Computed properties of HfTi2N3 (Immm)

The starting structure is that of TiN (Fm-3m), with 1/3 of the Ti replaced by Hf in one ordered arrangement.

Structure relaxed by PBE in the program GPAW. Relaxed separately: the machine-learned potential PET-MAD-S 1.6.

Computing times, on virtual CPUs of a shared server
Method | k-points | One run
PBE (GPAW) | 11×11×11 | 3.7 min on 8 CPUs
PET-MAD-S 1.6 | n/a | under 1 s on 1 CPU
One run is the wall time to compute the 6-atom cell from scratch, at fixed geometry with those k-points, plus any analysis of its bands, orbitals and charges, which differs between methods.

The density of states is a broadened average over interpolated bands, and can be 20% or more from the value at the Fermi level itself.

Formation energy (eV/atom): PBE gives −1.668, PET-MAD-S 1.6 gives −1.954
Volume per atom (Å³): PBE gives 10.43, PET-MAD-S 1.6 gives 10.32
Bulk modulus (GPa): PET-MAD-S 1.6 gives 237
Density of states at E_F (states/eV per atom): PBE gives 0.42

It has no band gap in PBE, and the states at the Fermi level are mainly Ti d.

At 0 K, PET-MAD-S 1.6 finds no imaginary vibration in a supercell of 48 atoms.

The crystal is orthorhombic (Immm). Its primitive cell in extended XYZ format, in Å:
6
Lattice="-3.091 0 0 0 4.3729 0 1.5455 -2.1865 -4.6308" pbc="T T T"
N 0 2.186 0
N -1.545 0 -1.584
N 0 2.186 -3.046
Ti 0 0 -3.051
Ti -1.545 2.186 -1.58
Hf 0 0 0